Relaxed structures: CdIn2SiAs4

In CdIn2SiAs4, a fraction x of the As atoms was replaced by P. Every composition used one cell of 8 atoms with 4 of these sites, and the atoms and the lattice relaxed.

CdIn2SiAs4 (I-42m), relaxed in r2SCAN+rVV10 (our DFT code):
{"group": "I-42m", "cell": {"a": 5.99, "c": 11.529}, "sites": [["As", "8i", 0.2292, 0.2292, 0.6163], ["Cd", "2a", 0, 0, 0], ["In", "4d", 0, 0.5, 0.25], ["Si", "2b", 0, 0, 0.5]]}

CdIn2SiAs4 (I-42m), relaxed in LDA (CP2K):
{"group": "I-42m", "cell": {"a": 5.935, "c": 11.519}, "sites": [["As", "8i", 0.2312, 0.2312, 0.6162], ["Cd", "2a", 0, 0, 0], ["In", "4d", 0, 0.5, 0.25], ["Si", "2b", 0, 0, 0.5]]}

CdIn2SiAs3P (Cm), relaxed in PBEsol (our DFT code):
{"group": "Cm", "cell": {"a": 8.369, "b": 8.389, "c": 7.07, "beta": 125.9}, "sites": [["As", "2a", 0.3452, 0.5, 0.2307], ["As", "4b", 0.3822, 0.2312, 0.7684], ["Cd", "2a", 0.0122, 0, 0.0061], ["In", "4b", 0.4968, 0.245, 0.495], ["P", "2a", 0.3886, 0, 0.2326], ["Si", "2a", 0.496, 0, 0.0037]]}

CdIn2SiAs3P (Cm), relaxed in r2SCAN (our DFT code):
{"group": "Cm", "cell": {"a": 8.42, "b": 8.437, "c": 7.091, "beta": 126.04}, "sites": [["As", "2a", 0.3437, 0.5, 0.2315], ["As", "4b", 0.3822, 0.2294, 0.7679], ["Cd", "2a", 0.0111, 0, 0.0055], ["In", "4b", 0.4972, 0.2451, 0.4952], ["P", "2a", 0.3902, 0, 0.2328], ["Si", "2a", 0.4962, 0, 0.0039]]}

CdIn2SiAs3P (Cm), relaxed in r2SCAN+rVV10 (our DFT code):
{"group": "Cm", "cell": {"a": 8.388, "b": 8.405, "c": 7.061, "beta": 126.05}, "sites": [["As", "2a", 0.344, 0.5, 0.2314], ["As", "4b", 0.3822, 0.2297, 0.7679], ["Cd", "2a", 0.0112, 0, 0.0057], ["In", "4b", 0.4972, 0.2452, 0.4952], ["P", "2a", 0.39, 0, 0.2329], ["Si", "2a", 0.4962, 0, 0.0038]]}

CdIn2SiAs2P2 (Fmm2), relaxed in PBEsol (our DFT code):
{"group": "Fmm2", "cell": {"a": 8.275, "b": 8.32, "c": 11.353}, "sites": [["As", "8c", 0, 0.2316, 0.3844], ["Cd", "4a", 0, 0, 0.0061], ["In", "8b", 0.25, 0.25, 0.2449], ["P", "8d", 0.2269, 0, 0.6158], ["Si", "4a", 0, 0, 0.5036]]}

CdIn2SiAs2P2 (Fmm2), relaxed in r2SCAN (our DFT code):
{"group": "Fmm2", "cell": {"a": 8.333, "b": 8.369, "c": 11.367}, "sites": [["As", "8c", 0, 0.2297, 0.3841], ["Cd", "4a", 0, 0, 0.0055], ["In", "8b", 0.25, 0.25, 0.2452], ["P", "8d", 0.2252, 0, 0.616], ["Si", "4a", 0, 0, 0.5038]]}

CdIn2SiAs2P2 (Fmm2), relaxed in r2SCAN+rVV10 (our DFT code):
{"group": "Fmm2", "cell": {"a": 8.302, "b": 8.34, "c": 11.32}, "sites": [["As", "8c", 0, 0.2301, 0.3841], ["Cd", "4a", 0, 0, 0.0057], ["In", "8b", 0.25, 0.25, 0.2452], ["P", "8d", 0.2255, 0, 0.616], ["Si", "4a", 0, 0, 0.5037]]}

CdIn2SiAs2P2 (Fmm2), relaxed in LDA (CP2K):
{"group": "Fmm2", "cell": {"a": 8.217, "b": 8.258, "c": 11.3}, "sites": [["As", "8c", 0, 0.2319, 0.3843], ["Cd", "4a", 0, 0, 0.005], ["In", "8b", 0.25, 0.25, 0.2452], ["P", "8d", 0.227, 0, 0.616], ["Si", "4a", 0, 0, 0.504]]}

CdIn2SiAsP3 (Cm), relaxed in PBEsol (our DFT code):
{"group": "Cm", "cell": {"a": 8.237, "b": 8.213, "c": 6.942, "beta": 126.02}, "sites": [["As", "2a", 0.3457, 0.5, 0.2302], ["Cd", "2a", 0.0054, 0, 0.994], ["In", "4b", 0.0021, 0.255, 0.5051], ["P", "2a", 0.3869, 0, 0.2316], ["P", "4b", 0.3827, 0.2275, 0.7688], ["Si", "2a", 0.4924, 0, 0.9964]]}

CdIn2SiAsP3 (Cm), relaxed in r2SCAN (our DFT code):
{"group": "Cm", "cell": {"a": 8.289, "b": 8.269, "c": 6.965, "beta": 126.14}, "sites": [["As", "2a", 0.3442, 0.5, 0.231], ["Cd", "2a", 0.0051, 0, 0.9946], ["In", "4b", 0.0022, 0.2548, 0.5048], ["P", "2a", 0.3888, 0, 0.2319], ["P", "4b", 0.3826, 0.2257, 0.7683], ["Si", "2a", 0.4925, 0, 0.9962]]}

CdIn2SiAsP3 (Cm), relaxed in r2SCAN+rVV10 (our DFT code):
{"group": "Cm", "cell": {"a": 8.261, "b": 8.241, "c": 6.939, "beta": 126.16}, "sites": [["As", "2a", 0.3445, 0.5, 0.2309], ["Cd", "2a", 0.005, 0, 0.9944], ["In", "4b", 0.0022, 0.2548, 0.5048], ["P", "2a", 0.3885, 0, 0.232], ["P", "4b", 0.3826, 0.226, 0.7683], ["Si", "2a", 0.4926, 0, 0.9963]]}

CdIn2SiP4 (I-42m), relaxed in PBEsol (our DFT code):
{"group": "I-42m", "cell": {"a": 5.762, "c": 11.126}, "sites": [["Cd", "2a", 0, 0, 0], ["In", "4d", 0, 0.5, 0.25], ["P", "8i", 0.228, 0.228, 0.6154], ["Si", "2b", 0, 0, 0.5]]}

CdIn2SiP4 (I-42m), relaxed in r2SCAN (our DFT code):
{"group": "I-42m", "cell": {"a": 5.802, "c": 11.145}, "sites": [["Cd", "2a", 0, 0, 0], ["In", "4d", 0, 0.5, 0.25], ["P", "8i", 0.2261, 0.2261, 0.6157], ["Si", "2b", 0, 0, 0.5]]}

CdIn2SiP4 (I-42m), relaxed in r2SCAN+rVV10 (our DFT code):
{"group": "I-42m", "cell": {"a": 5.784, "c": 11.105}, "sites": [["Cd", "2a", 0, 0, 0], ["In", "4d", 0, 0.5, 0.25], ["P", "8i", 0.2264, 0.2264, 0.6157], ["Si", "2b", 0, 0, 0.5]]}

CdIn2SiP4 (I-42m), relaxed in LDA (CP2K):
{"group": "I-42m", "cell": {"a": 5.723, "c": 11.068}, "sites": [["Cd", "2a", 0, 0, 0], ["In", "4d", 0, 0.5, 0.25], ["P", "8i", 0.2278, 0.2278, 0.6155], ["Si", "2b", 0, 0, 0.5]]}
